Relaxed structures: Ag5Cu4

In Ag5Cu4, one Ag atom in 20 (site 2 of 3) was replaced by Mg, Ni or Pt. All runs used one cell of 36 atoms, in which the atoms and the lattice relaxed.

Ag5Cu4 (C2/m), relaxed in r2SCAN:
{"group": "C2/m", "cell": {"a": 4.094, "b": 4.087, "c": 15.956, "beta": 97.26}, "sites": [["Ag", "2a", 0, 0, 0], ["Ag", "4i", 0.0653, 0.5, 0.13], ["Ag", "4i", 0.1307, 0, 0.2602], ["Cu", "4i", 0.1856, 0.5, 0.3701], ["Cu", "4i", 0.2285, 0, 0.4566]]}

Ag5Cu4 (C2/m), relaxed in PBEsol:
{"group": "C2/m", "cell": {"a": 4.054, "b": 4.041, "c": 15.852, "beta": 97.23}, "sites": [["Ag", "2a", 0, 0, 0], ["Ag", "4i", 0.0647, 0.5, 0.1288], ["Ag", "4i", 0.1295, 0, 0.2579], ["Cu", "4i", 0.1844, 0.5, 0.3679], ["Cu", "4i", 0.2282, 0, 0.456]]}

Mg substituting for Ag (site 2 of 3) in Ag5Cu4 (C2/m), 1 in 20, relaxed in r2SCAN:
36
Lattice="-5.7784 0.0127 0.0027 0.0127 -5.7784 0.0027 1.4339 1.4339 15.8721" pbc="T T T"
Ag -4.327 -4.323 2.06
Ag -1.434 -4.33 2.059
Ag -4.334 -1.438 2.059
Ag -1.441 -1.445 2.058
Ag -2.886 -2.885 4.139
Mg 0.003 -2.893 4.126
Ag -2.892 0.004 4.11
Ag -0.003 -0.003 4.137
Cu -1.461 -4.357 5.89
Cu -4.305 -4.349 5.89
Cu -4.313 -1.418 5.888
Cu -1.466 -1.422 5.887
Cu 0.002 -2.894 7.205
Cu -2.886 -2.885 7.255
Cu -2.895 0.001 7.306
Cu -0.002 -0.003 7.252
Cu -4.344 -4.309 8.633
Cu -1.423 -4.318 8.63
Cu -4.353 -1.458 8.631
Cu -1.426 -1.461 8.63
Cu -2.885 -2.886 10.002
Cu 0.001 -2.895 10.021
Cu -2.894 0.001 9.984
Cu -0.003 -0.002 10
Ag -4.326 -4.332 11.748
Ag -1.444 -4.339 11.745
Ag -4.332 -1.436 11.744
Ag -1.449 -1.443 11.746
Ag -2.89 -2.888 13.81
Ag 0.001 -2.894 13.805
Ag -2.896 -0.001 13.812
Ag -0.005 -0.007 13.807
Ag -1.442 -4.337 15.861
Ag 1.446 -4.344 15.869
Ag 1.44 -1.456 15.868
Ag -1.448 -1.449 15.869

Mg substituting for Ag (site 2 of 3) in Ag5Cu4 (C2/m), 1 in 20, relaxed in PBEsol:
36
Lattice="-5.7248 0.0075 0.0022 0.0075 -5.7248 0.0022 1.4231 1.4231 15.7543" pbc="T T T"
Ag -4.289 -4.288 2.023
Ag -1.425 -4.291 2.022
Ag -4.293 -1.427 2.022
Ag -1.429 -1.43 2.021
Ag -2.864 0.002 4.044
Ag -2.86 -2.861 4.076
Mg 0.001 -2.865 4.056
Ag -0.002 -0.002 4.074
Cu -4.264 -4.317 5.818
Cu -1.456 -4.322 5.819
Cu -4.269 -1.403 5.814
Cu -1.458 -1.405 5.815
Cu 0.001 -2.865 7.137
Cu -2.862 -2.86 7.194
Cu -0.001 -0.004 7.192
Cu -2.868 -0.002 7.256
Cu -4.312 -4.269 8.58
Cu -1.408 -4.274 8.575
Cu -4.318 -1.452 8.58
Cu -1.41 -1.454 8.577
Cu -2.866 0 9.937
Cu -2.861 -2.863 9.961
Cu -0.002 -2.868 9.987
Cu -0.004 -0.002 9.959
Ag -4.288 -4.297 11.693
Ag -1.435 -4.301 11.691
Ag -4.292 -1.426 11.689
Ag -1.438 -1.429 11.691
Ag -2.865 -2.863 13.722
Ag 0 -2.866 13.716
Ag -2.869 -0.003 13.725
Ag -0.004 -0.007 13.719
Ag -1.431 -4.297 15.736
Ag 1.43 -4.301 15.749
Ag -1.435 -1.436 15.749
Ag 1.427 -1.44 15.748

Ni substituting for Ag (site 2 of 3) in Ag5Cu4 (C2/m), 1 in 20, relaxed in r2SCAN:
36
Lattice="-5.7465 -0.0159 0.0049 -0.0159 -5.7465 0.0049 1.427 1.427 15.8179" pbc="T T T"
Ag -0.008 -2.873 0.036
Ag -2.883 -2.881 0.057
Ag -2.874 -0.009 0.076
Ag 0.001 -0.001 0.052
Ag -4.345 -4.305 2.138
Ag -1.434 -4.299 2.135
Ag -4.335 -1.47 2.133
Ag -1.424 -1.464 2.133
Ag -2.888 -2.885 4.111
Ni -0.012 -2.878 4.122
Ag -0.004 -0.007 4.106
Ag -2.88 -0.014 4.189
Cu -4.425 -4.231 5.781
Cu -1.357 -4.222 5.773
Cu -4.418 -1.553 5.785
Cu -1.35 -1.543 5.776
Cu -2.875 -0.01 7.036
Cu -2.883 -2.892 7.173
Cu -0.011 -0.002 7.168
Cu -0.019 -2.884 7.304
Cu -4.281 -4.376 8.566
Cu -1.503 -4.368 8.575
Cu -4.273 -1.407 8.554
Cu -1.495 -1.399 8.561
Cu -0.01 -2.875 9.913
Cu -0.002 -0.011 9.948
Cu -2.893 -2.883 9.953
Cu -2.886 -0.02 10.017
Ag -4.339 -4.321 11.722
Ag -1.449 -4.314 11.715
Ag -4.33 -1.465 11.728
Ag -1.44 -1.457 11.717
Ag -2.889 -2.895 13.802
Ag -0.022 -2.887 13.807
Ag -2.881 -0.016 13.794
Ag -0.014 -0.008 13.797

Ni substituting for Ag (site 2 of 3) in Ag5Cu4 (C2/m), 1 in 20, relaxed in PBEsol:
36
Lattice="-5.6791 -0.0164 0.005 -0.0164 -5.6791 0.005 1.4102 1.4102 15.7675" pbc="T T T"
Ag -0.008 -2.839 0.036
Ag 0.001 -0.001 0.05
Ag -2.849 -2.847 0.055
Ag -2.84 -0.009 0.067
Ag -4.291 -4.259 2.105
Ag -1.421 -4.252 2.102
Ag -4.28 -1.449 2.1
Ag -1.411 -1.443 2.1
Ni -0.012 -2.843 4.045
Ag -2.855 -2.851 4.061
Ag -2.846 -0.014 4.145
Ag -0.003 -0.007 4.056
Cu -4.376 -4.179 5.731
Cu -1.338 -4.169 5.721
Cu -4.369 -1.538 5.737
Cu -1.331 -1.528 5.726
Cu -2.84 -0.009 6.993
Cu -2.848 -2.86 7.141
Cu -0.012 -0.001 7.136
Cu -0.021 -2.852 7.285
Cu -4.217 -1.386 8.537
Cu -1.484 -1.377 8.548
Cu -4.225 -4.332 8.553
Cu -1.493 -4.324 8.564
Cu -0.01 -2.841 9.912
Cu -2.861 -2.849 9.962
Cu -2.854 -0.022 10.034
Cu -0.001 -0.013 9.957
Ag -4.29 -4.27 11.725
Ag -1.432 -4.263 11.716
Ag -4.281 -1.45 11.732
Ag -1.422 -1.442 11.72
Ag -2.856 -2.862 13.776
Ag -0.022 -2.853 13.783
Ag -2.848 -0.017 13.767
Ag -0.014 -0.009 13.771

Pt substituting for Ag (site 2 of 3) in Ag5Cu4 (C2/m), 1 in 20, relaxed in r2SCAN:
36
Lattice="-5.7691 -0.0161 0.005 -0.0161 -5.7691 0.005 1.432 1.432 15.8301" pbc="T T T"
Ag -5.776 -2.9 0.008
Ag -2.893 -2.892 0.018
Ag -2.885 -0.008 0.043
Ag 0.001 -0.001 0.013
Ag -4.35 -4.333 2.089
Ag -1.449 -4.326 2.087
Ag -4.343 -1.466 2.087
Ag -1.44 -1.458 2.084
Ag -2.899 -2.898 4.113
Ag -0.005 -0.007 4.108
Pt -0.014 -2.89 4.161
Ag -2.891 -0.014 4.15
Cu -4.38 -4.313 5.84
Cu -1.426 -4.303 5.833
Cu -4.372 -1.495 5.84
Cu -1.42 -1.487 5.835
Cu -2.888 -0.012 7.149
Cu -2.897 -2.903 7.223
Cu -0.011 -0.005 7.218
Cu -0.018 -2.894 7.265
Cu -4.326 -4.367 8.597
Cu -1.482 -4.358 8.602
Cu -4.316 -1.44 8.587
Cu -1.475 -1.433 8.592
Cu -0.011 -2.888 9.947
Cu -2.904 -2.897 9.97
Cu -2.895 -0.019 9.999
Cu -0.004 -0.011 9.965
Ag -4.352 -4.343 11.721
Ag -1.459 -4.335 11.718
Ag -4.343 -1.467 11.728
Ag -1.45 -1.459 11.716
Ag -2.901 -2.907 13.79
Ag -0.022 -2.898 13.791
Ag -2.893 -0.016 13.785
Ag -0.015 -0.008 13.785

Pt substituting for Ag (site 2 of 3) in Ag5Cu4 (C2/m), 1 in 20, relaxed in PBEsol:
36
Lattice="-5.6971 -0.0163 0.0051 -0.0163 -5.6971 0.0051 1.4141 1.4141 15.799" pbc="T T T"
Ag -2.857 -2.856 0.017
Ag -0.008 -2.848 0.005
Ag -2.849 -0.008 0.035
Ag 0.001 -0.001 0.012
Ag -4.294 -4.282 2.06
Ag -1.434 -4.274 2.058
Ag -4.285 -1.445 2.058
Ag -1.425 -1.437 2.055
Ag -2.863 -2.862 4.066
Pt -0.013 -2.854 4.097
Ag -2.855 -0.014 4.106
Ag -0.005 -0.006 4.061
Cu -4.327 -4.257 5.794
Cu -1.407 -4.247 5.786
Cu -4.32 -1.479 5.795
Cu -1.4 -1.471 5.789
Cu -2.852 -0.011 7.121
Cu -2.861 -2.868 7.199
Cu -0.018 -2.859 7.249
Cu -0.011 -0.004 7.194
Cu -4.269 -4.317 8.593
Cu -1.467 -4.308 8.6
Cu -4.26 -1.419 8.583
Cu -1.46 -1.412 8.588
Cu -2.868 -2.861 9.991
Cu -0.012 -2.852 9.964
Cu -2.86 -0.02 10.025
Cu -0.004 -0.011 9.986
Ag -4.299 -4.288 11.739
Ag -1.441 -4.281 11.735
Ag -4.291 -1.45 11.745
Ag -1.432 -1.443 11.734
Ag -2.866 -2.871 13.782
Ag -0.022 -2.862 13.785
Ag -2.858 -0.017 13.776
Ag -0.014 -0.009 13.777
